Relaxed structures: Ca2CuAl7

In Ca2CuAl7, one Al atom in 21 (site 5 of 5) was replaced by Zn or Sn. All runs used one cell of 30 atoms, in which the atoms and the lattice relaxed.

Ca2CuAl7 (Cmm2), relaxed in PBEsol:
{"group": "Cmm2", "cell": {"a": 5.85, "b": 5.866, "c": 11.36}, "sites": [["Al", "2a", 0, 0, 0.3903], ["Al", "2a", 0, 0, 0.615], ["Al", "2b", 0, 0.5, 0.0949], ["Al", "4c", 0.25, 0.25, 0.2448], ["Al", "4c", 0.25, 0.25, 0.7633], ["Ca", "2a", 0, 0, 0.9939], ["Ca", "2b", 0, 0.5, 0.5056], ["Cu", "2b", 0, 0.5, 0.8841]]}

Zn substituting for Al (site 5 of 5) in Ca2CuAl7 (Cmm2), 1 in 21, relaxed in PBEsol:
{"group": "Cmm2", "cell": {"a": 5.822, "b": 17.467, "c": 11.416}, "sites": [["Al", "2a", 0, 0, 0.3898], ["Al", "2a", 0, 0, 0.6144], ["Al", "4c", 0.25, 0.25, 0.2466], ["Al", "4c", 0.25, 0.25, 0.7637], ["Al", "4e", 0, 0.1674, 0.0956], ["Al", "4e", 0, 0.3331, 0.615], ["Al", "4e", 0, 0.3345, 0.3911], ["Al", "8f", 0.2467, 0.4177, 0.2428], ["Al", "8f", 0.2498, 0.4168, 0.7628], ["Ca", "2a", 0, 0, 0.9944], ["Ca", "2b", 0, 0.5, 0.5069], ["Ca", "4e", 0, 0.1665, 0.5042], ["Ca", "4e", 0, 0.3362, 0.9934], ["Cu", "2b", 0, 0.5, 0.8854], ["Cu", "4e", 0, 0.1665, 0.8852], ["Zn", "2b", 0, 0.5, 0.097]]}

Sn substituting for Al (site 5 of 5) in Ca2CuAl7 (Cmm2), 1 in 21, relaxed in PBEsol:
{"group": "Cmm2", "cell": {"a": 5.908, "b": 17.704, "c": 11.347}, "sites": [["Al", "2a", 0, 0, 0.391], ["Al", "2a", 0, 0, 0.6154], ["Al", "4c", 0.25, 0.25, 0.2427], ["Al", "4c", 0.25, 0.25, 0.763], ["Al", "4e", 0, 0.1665, 0.0936], ["Al", "4e", 0, 0.3313, 0.3906], ["Al", "4e", 0, 0.3332, 0.6155], ["Al", "8f", 0.2414, 0.0871, 0.2502], ["Al", "8f", 0.248, 0.0841, 0.7618], ["Ca", "2a", 0, 0, 0.9893], ["Ca", "2b", 0, 0.5, 0.5048], ["Ca", "4e", 0, 0.1667, 0.5099], ["Ca", "4e", 0, 0.3315, 0.9917], ["Cu", "2b", 0, 0.5, 0.8743], ["Cu", "4e", 0, 0.1667, 0.8827], ["Sn", "2b", 0, 0.5, 0.0975]]}
